Monoclinic TaV4S8 from first principles

TaV4S8 was built from V5S8 (C2/m) by replacing 20% of the V by Ta in an ordered pattern.

How was it computed?
The geometry is from r2SCAN (VASP, 500 eV cutoff) under symmetry constraints. Values from PBEsol (VASP) and the machine-learned potential PET-OMat-S follow a separate relaxation.

Computing times, on virtual CPUs of a shared Intel Xeon server
Method | k-points | One run
r2SCAN (VASP) | 7×7×6 | not given
PBEsol (VASP) | 7×7×6 | not given
PET-OMat-S | n/a | under 1 s on 1 CPU
PBEsol+DMFT (w2dynamics) | 6×6×6 | 17 min on 8 CPUs
One run is the wall time to compute the 13-atom cell from scratch, at fixed geometry with those k-points, plus any analysis of its bands, orbitals and charges, which differs between methods. DMFT's k-points and times are for primitive cells, which can have fewer atoms, and one run covers its bands and all the iterations of its loop.

The formation energy's elemental references include the S8 molecule. The density of states is a broadened average over interpolated bands, and can be 20% or more from the value at the Fermi level itself. The spins were started parallel, and another order may lie lower.

Where are the atoms?
The crystal is monoclinic (C2/m). Its primitive cell in extended XYZ format, in Å:
13
Lattice="5.5659 -3.5431 -0.0193 5.5659 3.5431 -0.0193 -5.4352 0 5.9233" pbc="T T T"
S -1.566 0 1.891
S 7.262 0 3.994
S 1.358 0 3.859
S 4.339 0 2.026
S 6.99 -1.769 0.965
S -1.293 1.769 4.919
S -1.293 -1.769 4.919
S 6.99 1.769 0.965
Ta 0 0 0
V 2.848 -1.585 2.942
V 2.848 1.585 2.942
V 2.877 0 0.264
V 2.819 0 5.62

What is known of its stability?
At 0 K, PET-OMat-S finds it unstable against strain.

What does the calculation predict?
Property | Method and value
Band gap (eV) | r2SCAN gives 0.05, PBEsol gives 0.00
Formation energy (eV/atom) | r2SCAN gives −1.166, PBEsol gives −1.028, PET-OMat-S gives −0.951
Spin moment per atom (μB) | r2SCAN gives 0.54, PBEsol gives 0.03
Volume per atom (Å³) | r2SCAN gives 17.91, PBEsol gives 16.15, PET-OMat-S gives 17.01
Density of states within 0.4 eV of E_F (states/eV per atom) | PBEsol gives 0.71

The r2SCAN gap is so narrow that the bands may be crossed or inverted. Dynamical mean-field theory (PBEsol+DMFT in w2dynamics; U = 4.9 eV and J = 0.64 eV on V d; a static U of 3 eV on S p) describes the paramagnet at 600 K. Such results depend on U and J, and some true Mott insulators stay metals. The paramagnet is a metal whose quasiparticles are damped, so its mass enhancement is rough. It has a mass enhancement of 3.5 and unscreened d moments of up to 1.6 μB.